Relaxed structures: Lu2Si2O7

In Lu2Si2O7, every O atom was replaced by S or Se. Each began in the structure of Lu2Si2O7, and the atoms and the lattice relaxed within its symmetry.

Lu2Si2O7 (C2/m), relaxed in WC (SIESTA):
{"group": "C2/m", "cell": {"a": 6.756, "b": 8.822, "c": 4.72, "beta": 102.0}, "sites": [["Lu", "4g", 0, 0.306, 0], ["O", "2c", 0, 0, 0.5], ["O", "4i", 0.1101, 0.5, 0.282], ["O", "8j", 0.2384, 0.1539, 0.2194], ["Si", "4i", 0.2232, 0, 0.4114]]}

Lu2Si2Se7 (C2/m), unstable to distortion according to a learned potential, relaxed in WC (SIESTA):
{"group": "C2/m", "cell": {"a": 9.028, "b": 10.827, "c": 6.107, "beta": 101.16}, "sites": [["Lu", "4g", 0, 0.2939, 0], ["Se", "2c", 0, 0, 0.5], ["Se", "4i", 0.09, 0.5, 0.2565], ["Se", "8j", 0.2413, 0.3176, 0.7655], ["Si", "4i", 0.2372, 0, 0.417]]}
